Orthorhombic ReTiSe4 from first principles

This crystal was derived from WTiSe4 (Cmmm; itself made from TiO2 by substitution) by replacing W by Re.

The geometry is from r2SCAN (VASP, 450 eV cutoff) under symmetry constraints. Single-point runs followed with RPA@r2SCAN (VASP). Values from PBEsol (VASP) and the machine-learned potential PET-MAD-S 1.6 follow a separate relaxation.

Computing times, on virtual CPUs of a shared Intel Xeon server
Method | k-points | One run
r2SCAN (VASP) | 7×7×12 | not given
r2SCAN (GPAW) | 7×7×12 | 3.7 min on 8 CPUs
PBEsol (VASP) | 7×7×12 | not given
r2SCAN+rVV10 (VASP) | 7×7×12 | not given
OFR2 (VASP) | 7×7×12 | not given
RPA@r2SCAN (VASP) | n/a | not given
PET-MAD-S 1.6 | n/a | under 1 s on 1 CPU
PBEsol+DMFT (w2dynamics) | 10×6×6 | not given
One run is the wall time to compute the 6-atom cell from scratch, at fixed geometry with those k-points, plus any analysis of its bands, orbitals and charges, which differs between methods. The RPA's time for a cell covers about twenty starts of its program, on the primitive cell and several k-meshes, which count as one run. DMFT's k-points and times are for primitive cells, which can have fewer atoms, and one run covers its bands and all the iterations of its loop.

A machine-learned potential finds that this structure, once disturbed, distorts and gains at least 96 meV per atom. The RPA's numerical error is about 5 meV per atom in a crystal with a clear gap and 15 in one without, or at times three times that, so it doesn't resolve smaller differences. The density of states is a broadened average over interpolated bands, and can be 20% or more from the value at the Fermi level itself.

data_ReTiSe4
_symmetry_space_group_name_H-M 'Cmmm'
_symmetry_Int_Tables_number 65
_cell_length_a 8.553
_cell_length_b 8.741
_cell_length_c 3.474
_cell_angle_alpha 90
_cell_angle_beta 90
_cell_angle_gamma 90
loop_
_atom_site_label
_atom_site_fract_x
_atom_site_fract_y
_atom_site_fract_z
Ti1 0 0.5 0
Se1 0.2929 0 0.5
Se2 0 0.2029 0
Re1 0 0 0.5

Property | Method and value
Formation energy (eV/atom) | r2SCAN gives −0.522, PBEsol gives −0.441, RPA@r2SCAN gives −0.461, PET-MAD-S 1.6 gives −0.530
Volume per atom (Å³) | r2SCAN gives 21.64, PBEsol gives 20.89, PET-MAD-S 1.6 gives 21.69
Density of states at E_F (states/eV per atom) | r2SCAN gives 0.79, PBEsol gives 0.74

It has no band gap in r2SCAN, and the states at the Fermi level are mainly Re d and Se p. Dynamical mean-field theory (PBEsol+DMFT in w2dynamics; U = 3.7 eV and J = 0.57 eV on Ti d; a static U of 3 eV on Se p) describes the paramagnet at 600 K. Such results depend on U and J, and some true Mott insulators stay metals. The paramagnet is a Fermi liquid. It has a mass enhancement of 1.0 and no large unscreened d moment.

At 0 K, PET-MAD-S 1.6 finds it unstable, with imaginary vibration at the zone centre (down to 36i cm⁻¹).